Relaxed structures: Ba4As2ClI

In Ba4As2ClI, one Cl atom in 4 was replaced by S, Se or Br. All runs used one cell of 32 atoms, in which the atoms and the lattice relaxed.

Ba4As2ClI (P2/m), relaxed in HSE06:
{"group": "P2/m", "cell": {"a": 8.313, "b": 4.796, "c": 8.482, "beta": 109.08}, "sites": [["As", "1a", 0, 0, 0], ["As", "1e", 0.5, 0.5, 0], ["Ba", "2m", 0.2678, 0, 0.7895], ["Ba", "2n", 0.243, 0.5, 0.2145], ["Cl", "1g", 0.5, 0, 0.5], ["I", "1f", 0, 0.5, 0.5]]}

Ba4As2ClI (P2/m), relaxed in PBEsol:
{"group": "P2/m", "cell": {"a": 8.192, "b": 4.725, "c": 8.297, "beta": 109.19}, "sites": [["As", "1a", 0, 0, 0], ["As", "1e", 0.5, 0.5, 0], ["Ba", "2m", 0.2674, 0, 0.7851], ["Ba", "2n", 0.2452, 0.5, 0.219], ["Cl", "1g", 0.5, 0, 0.5], ["I", "1f", 0, 0.5, 0.5]]}

Ba4As2ClI (P2/m), relaxed in r2SCAN+rVV10:
{"group": "P2/m", "cell": {"a": 8.273, "b": 4.774, "c": 8.348, "beta": 109.3}, "sites": [["As", "1a", 0, 0, 0], ["As", "1e", 0.5, 0.5, 0], ["Ba", "2m", 0.2676, 0, 0.7858], ["Ba", "2n", 0.2454, 0.5, 0.2189], ["Cl", "1g", 0.5, 0, 0.5], ["I", "1f", 0, 0.5, 0.5]]}

S substituting for Cl in Ba4As2ClI (P2/m), 1 in 4, spin-polarized, relaxed in HSE06:
{"group": "C2/m", "cell": {"a": 16.741, "b": 18.904, "c": 9.788, "beta": 125.31}, "sites": [["As", "2a", 0, 0, 0], ["As", "2b", 0, 0.5, 0], ["As", "4g", 0, 0.2423, 0], ["As", "8j", 0.2492, 0.3751, 0.001], ["Ba", "4i", 0.2449, 0, 0.2132], ["Ba", "4i", 0.2493, 0.5, 0.2255], ["Ba", "8j", 0.0142, 0.1203, 0.7611], ["Ba", "8j", 0.0144, 0.3742, 0.789], ["Ba", "8j", 0.2374, 0.248, 0.2088], ["Cl", "2d", 0, 0.5, 0.5], ["Cl", "4h", 0, 0.2481, 0.5], ["I", "8j", 0.248, 0.3743, 0.5001], ["S", "2c", 0, 0, 0.5]]}

S substituting for Cl in Ba4As2ClI (P2/m), 1 in 4, spin-polarized, relaxed in PBEsol:
{"group": "C2/m", "cell": {"a": 16.475, "b": 18.641, "c": 9.594, "beta": 125.46}, "sites": [["As", "2a", 0, 0, 0], ["As", "2b", 0, 0.5, 0], ["As", "4g", 0, 0.2461, 0], ["As", "8j", 0.2494, 0.3749, 0.0001], ["Ba", "4i", 0.2428, 0, 0.2155], ["Ba", "4i", 0.248, 0, 0.7707], ["Ba", "8j", 0.0123, 0.1201, 0.7623], ["Ba", "8j", 0.0138, 0.3747, 0.7809], ["Ba", "8j", 0.2408, 0.249, 0.2145], ["Cl", "2d", 0, 0.5, 0.5], ["Cl", "4h", 0, 0.2509, 0.5], ["I", "8j", 0.2482, 0.3742, 0.4997], ["S", "2c", 0, 0, 0.5]]}

S substituting for Cl in Ba4As2ClI (P2/m), 1 in 4, spin-polarized, relaxed in r2SCAN:
{"group": "C2/m", "cell": {"a": 16.754, "b": 18.936, "c": 9.769, "beta": 125.39}, "sites": [["As", "2a", 0, 0, 0], ["As", "2b", 0, 0.5, 0], ["As", "4g", 0, 0.2442, 0], ["As", "8j", 0.2493, 0.375, 0.0003], ["Ba", "4i", 0.2433, 0, 0.2135], ["Ba", "4i", 0.2499, 0.5, 0.2259], ["Ba", "8j", 0.0136, 0.1201, 0.7622], ["Ba", "8j", 0.0143, 0.3747, 0.7855], ["Ba", "8j", 0.2391, 0.2485, 0.2109], ["Cl", "2d", 0, 0.5, 0.5], ["Cl", "4h", 0, 0.2497, 0.5], ["I", "8j", 0.2481, 0.3742, 0.4999], ["S", "2c", 0, 0, 0.5]]}

S substituting for Cl in Ba4As2ClI (P2/m), 1 in 4, spin-polarized, relaxed in r2SCAN+rVV10:
{"group": "C2/m", "cell": {"a": 16.652, "b": 18.815, "c": 9.684, "beta": 125.54}, "sites": [["As", "2a", 0, 0, 0], ["As", "2b", 0, 0.5, 0], ["As", "4g", 0, 0.2442, 0], ["As", "8j", 0.2491, 0.3749, 0.4985], ["Ba", "4i", 0.2441, 0, 0.2724], ["Ba", "4i", 0.2495, 0, 0.7262], ["Ba", "8j", 0.0131, 0.1204, 0.2648], ["Ba", "8j", 0.0136, 0.3747, 0.2443], ["Ba", "8j", 0.2403, 0.2487, 0.2672], ["Cl", "2d", 0, 0.5, 0.5], ["Cl", "4h", 0, 0.2503, 0.5], ["I", "8j", 0.2485, 0.3743, 0.997], ["S", "2c", 0, 0, 0.5]]}

Se substituting for Cl in Ba4As2ClI (P2/m), 1 in 4, spin-polarized, relaxed in HSE06:
{"group": "C2/m", "cell": {"a": 16.748, "b": 18.945, "c": 9.816, "beta": 125.18}, "sites": [["As", "2a", 0, 0, 0], ["As", "2b", 0, 0.5, 0], ["As", "4g", 0, 0.2438, 0], ["As", "8j", 0.2487, 0.3748, 0.9993], ["Ba", "4i", 0.2445, 0, 0.2128], ["Ba", "4i", 0.2464, 0.5, 0.2214], ["Ba", "8j", 0.0142, 0.3745, 0.7882], ["Ba", "8j", 0.0148, 0.1224, 0.7659], ["Ba", "8j", 0.2378, 0.2486, 0.2091], ["Cl", "2d", 0, 0.5, 0.5], ["Cl", "4h", 0, 0.2488, 0.5], ["I", "8j", 0.2482, 0.3743, 0.5005], ["Se", "2c", 0, 0, 0.5]]}

Se substituting for Cl in Ba4As2ClI (P2/m), 1 in 4, spin-polarized, relaxed in PBEsol:
{"group": "C2/m", "cell": {"a": 16.473, "b": 18.678, "c": 9.623, "beta": 125.24}, "sites": [["As", "2a", 0, 0, 0], ["As", "2b", 0, 0.5, 0], ["As", "4g", 0, 0.2489, 0], ["As", "8j", 0.2489, 0.3747, 0.9978], ["Ba", "4i", 0.2415, 0, 0.2148], ["Ba", "4i", 0.2489, 0.5, 0.2244], ["Ba", "8j", 0.0127, 0.1221, 0.7684], ["Ba", "8j", 0.0136, 0.3751, 0.7788], ["Ba", "8j", 0.2411, 0.2499, 0.2147], ["Cl", "2d", 0, 0.5, 0.5], ["Cl", "4h", 0, 0.2525, 0.5], ["I", "8j", 0.2485, 0.3743, 0.5002], ["Se", "2c", 0, 0, 0.5]]}

Se substituting for Cl in Ba4As2ClI (P2/m), 1 in 4, spin-polarized, relaxed in r2SCAN:
{"group": "C2/m", "cell": {"a": 16.765, "b": 18.965, "c": 9.799, "beta": 125.28}, "sites": [["As", "2a", 0, 0, 0], ["As", "2b", 0, 0.5, 0], ["As", "4g", 0, 0.2459, 0], ["As", "8j", 0.2487, 0.3747, 0.9984], ["Ba", "4i", 0.2425, 0, 0.213], ["Ba", "4i", 0.2469, 0.5, 0.2216], ["Ba", "8j", 0.0141, 0.3751, 0.7843], ["Ba", "8j", 0.0142, 0.122, 0.7673], ["Ba", "8j", 0.2396, 0.2492, 0.2114], ["Cl", "2d", 0, 0.5, 0.5], ["Cl", "4h", 0, 0.2506, 0.5], ["I", "8j", 0.2483, 0.3742, 0.5003], ["Se", "2c", 0, 0, 0.5]]}

Se substituting for Cl in Ba4As2ClI (P2/m), 1 in 4, spin-polarized, relaxed in r2SCAN+rVV10:
{"group": "C2/m", "cell": {"a": 16.66, "b": 18.846, "c": 9.713, "beta": 125.42}, "sites": [["As", "2a", 0, 0, 0], ["As", "2b", 0, 0.5, 0], ["As", "4g", 0, 0.246, 0], ["As", "8j", 0.2484, 0.3747, 0.9976], ["Ba", "4i", 0.2435, 0, 0.2155], ["Ba", "4i", 0.2472, 0.5, 0.2226], ["Ba", "8j", 0.0133, 0.375, 0.7816], ["Ba", "8j", 0.0138, 0.1223, 0.7665], ["Ba", "8j", 0.2407, 0.2494, 0.2137], ["Cl", "2d", 0, 0.5, 0.5], ["Cl", "4h", 0, 0.2511, 0.5], ["I", "8j", 0.2489, 0.3743, 0.5005], ["Se", "2c", 0, 0, 0.5]]}

Br substituting for Cl in Ba4As2ClI (P2/m), 1 in 4, relaxed in HSE06:
{"group": "C2/m", "cell": {"a": 16.638, "b": 19.201, "c": 9.771, "beta": 124.56}, "sites": [["As", "2a", 0, 0, 0], ["As", "2b", 0, 0.5, 0], ["As", "4g", 0, 0.251, 0], ["As", "8j", 0.2497, 0.3748, 0.9989], ["Ba", "4i", 0.2371, 0.5, 0.2075], ["Ba", "4i", 0.2386, 0, 0.2101], ["Ba", "8j", 0.0141, 0.3752, 0.7849], ["Ba", "8j", 0.0146, 0.1261, 0.7884], ["Ba", "8j", 0.2393, 0.2504, 0.2106], ["Br", "2c", 0, 0, 0.5], ["Cl", "2d", 0, 0.5, 0.5], ["Cl", "4h", 0, 0.2507, 0.5], ["I", "8j", 0.2497, 0.125, 0.4997]]}

Br substituting for Cl in Ba4As2ClI (P2/m), 1 in 4, relaxed in PBEsol:
{"group": "C2/m", "cell": {"a": 16.396, "b": 18.917, "c": 9.582, "beta": 124.79}, "sites": [["As", "2a", 0, 0, 0], ["As", "2b", 0, 0.5, 0], ["As", "4g", 0, 0.2512, 0], ["As", "8j", 0.2497, 0.3748, 0.9989], ["Ba", "4i", 0.2389, 0.5, 0.2116], ["Ba", "4i", 0.2405, 0, 0.2143], ["Ba", "8j", 0.013, 0.3753, 0.7803], ["Ba", "8j", 0.0135, 0.1263, 0.7842], ["Ba", "8j", 0.2414, 0.2504, 0.215], ["Br", "2c", 0, 0, 0.5], ["Cl", "2d", 0, 0.5, 0.5], ["Cl", "4h", 0, 0.2505, 0.5], ["I", "8j", 0.2497, 0.1249, 0.4997]]}

Br substituting for Cl in Ba4As2ClI (P2/m), 1 in 4, relaxed in r2SCAN:
{"group": "C2/m", "cell": {"a": 16.651, "b": 19.22, "c": 9.747, "beta": 124.69}, "sites": [["As", "2a", 0, 0, 0], ["As", "2b", 0, 0.5, 0], ["As", "4g", 0, 0.2511, 0], ["As", "8j", 0.2496, 0.3748, 0.9988], ["Ba", "4i", 0.2377, 0.5, 0.2087], ["Ba", "4i", 0.2393, 0, 0.2115], ["Ba", "8j", 0.0137, 0.3752, 0.783], ["Ba", "8j", 0.0143, 0.1262, 0.7868], ["Ba", "8j", 0.2401, 0.2504, 0.212], ["Br", "2c", 0, 0, 0.5], ["Cl", "2d", 0, 0.5, 0.5], ["Cl", "4h", 0, 0.2504, 0.5], ["I", "8j", 0.2497, 0.1249, 0.4997]]}

Br substituting for Cl in Ba4As2ClI (P2/m), 1 in 4, relaxed in r2SCAN+rVV10:
{"group": "C2/m", "cell": {"a": 16.557, "b": 19.111, "c": 9.647, "beta": 124.89}, "sites": [["As", "2a", 0, 0, 0], ["As", "2b", 0, 0.5, 0], ["As", "4g", 0, 0.2512, 0], ["As", "8j", 0.2496, 0.3748, 0.9987], ["Ba", "4i", 0.2386, 0.5, 0.2108], ["Ba", "4i", 0.2403, 0, 0.2138], ["Ba", "8j", 0.0131, 0.3752, 0.7804], ["Ba", "8j", 0.0137, 0.1263, 0.7845], ["Ba", "8j", 0.2411, 0.2505, 0.2143], ["Br", "2c", 0, 0, 0.5], ["Cl", "2d", 0, 0.5, 0.5], ["Cl", "4h", 0, 0.2503, 0.5], ["I", "8j", 0.2496, 0.1249, 0.4996]]}
